Relaxed structures: Li2TaNbO6

Hydrostatic pressure was applied to Li2TaNbO6. The atoms and the lattice relaxed at each pressure.

Li2TaNbO6 (P4/m), at 1.5 GPa, relaxed in PBE (VASP):
{"group": "P4/m", "cell": {"a": 5.398, "c": 3.931}, "sites": [["Li", "2f", 0, 0.5, 0.5], ["Nb", "1a", 0, 0, 0], ["O", "1b", 0, 0, 0.5], ["O", "1d", 0.5, 0.5, 0.5], ["O", "4j", 0.1764, 0.323, 0], ["Ta", "1c", 0.5, 0.5, 0]]}

Li2TaNbO6 (P4/m), at 3 GPa, relaxed in PBE (VASP):
{"group": "P4/m", "cell": {"a": 5.378, "c": 3.923}, "sites": [["Li", "2f", 0, 0.5, 0.5], ["Nb", "1a", 0, 0, 0], ["O", "1b", 0, 0, 0.5], ["O", "1d", 0.5, 0.5, 0.5], ["O", "4j", 0.1748, 0.3246, 0], ["Ta", "1c", 0.5, 0.5, 0]]}

Li2TaNbO6 (P4/m), at 6 GPa, relaxed in PBE (VASP):
{"group": "P4/m", "cell": {"a": 5.341, "c": 3.907}, "sites": [["Li", "2f", 0, 0.5, 0.5], ["Nb", "1a", 0, 0, 0], ["O", "1b", 0, 0, 0.5], ["O", "1d", 0.5, 0.5, 0.5], ["O", "4j", 0.172, 0.3274, 0], ["Ta", "1c", 0.5, 0.5, 0]]}
